Relaxed structures: ZrAl3

In ZrAl3, one Zr atom in 8 was replaced by Nb, Lu or Hf. All runs used one cell of 32 atoms, in which the atoms and the lattice relaxed.

Nb substituting for Zr in ZrAl3 (Pm-3m), 1 in 8, relaxed in r2SCAN (VASP):
{"group": "Pm-3m", "cell": {"a": 8.137}, "sites": [["Al", "12i", 0, 0.2479, 0.2479], ["Al", "12j", 0.2491, 0.2491, 0.5], ["Nb", "1a", 0, 0, 0], ["Zr", "1b", 0.5, 0.5, 0.5], ["Zr", "3c", 0, 0.5, 0.5], ["Zr", "3d", 0, 0, 0.5]]}

Nb substituting for Zr in ZrAl3 (Pm-3m), 1 in 8, relaxed in PBEsol (VASP):
{"group": "Pm-3m", "cell": {"a": 8.119}, "sites": [["Al", "12i", 0, 0.248, 0.248], ["Al", "12j", 0.2491, 0.2491, 0.5], ["Nb", "1a", 0, 0, 0], ["Zr", "1b", 0.5, 0.5, 0.5], ["Zr", "3c", 0, 0.5, 0.5], ["Zr", "3d", 0, 0, 0.5]]}

Lu substituting for Zr in ZrAl3 (Pm-3m), 1 in 8, relaxed in r2SCAN (VASP):
{"group": "Pm-3m", "cell": {"a": 8.185}, "sites": [["Al", "12i", 0, 0.2509, 0.2509], ["Al", "12j", 0.2501, 0.2501, 0.5], ["Lu", "1a", 0, 0, 0], ["Zr", "1b", 0.5, 0.5, 0.5], ["Zr", "3c", 0, 0.5, 0.5], ["Zr", "3d", 0, 0, 0.5]]}

Lu substituting for Zr in ZrAl3 (Pm-3m), 1 in 8, relaxed in PBEsol (VASP):
{"group": "Pm-3m", "cell": {"a": 8.164}, "sites": [["Al", "12i", 0, 0.2508, 0.2508], ["Al", "12j", 0.2501, 0.2501, 0.5], ["Lu", "1a", 0, 0, 0], ["Zr", "1b", 0.5, 0.5, 0.5], ["Zr", "3c", 0, 0.5, 0.5], ["Zr", "3d", 0, 0, 0.5]]}

Hf substituting for Zr in ZrAl3 (Pm-3m), 1 in 8, relaxed in r2SCAN (VASP):
{"group": "Pm-3m", "cell": {"a": 8.16}, "sites": [["Al", "12i", 0, 0.2492, 0.2492], ["Al", "12j", 0.2498, 0.2498, 0.5], ["Hf", "1a", 0, 0, 0], ["Zr", "1b", 0.5, 0.5, 0.5], ["Zr", "3c", 0, 0.5, 0.5], ["Zr", "3d", 0, 0, 0.5]]}

Hf substituting for Zr in ZrAl3 (Pm-3m), 1 in 8, relaxed in PBEsol (VASP):
{"group": "Pm-3m", "cell": {"a": 8.142}, "sites": [["Al", "12i", 0, 0.2493, 0.2493], ["Al", "12j", 0.2498, 0.2498, 0.5], ["Hf", "1a", 0, 0, 0], ["Zr", "1b", 0.5, 0.5, 0.5], ["Zr", "3c", 0, 0.5, 0.5], ["Zr", "3d", 0, 0, 0.5]]}
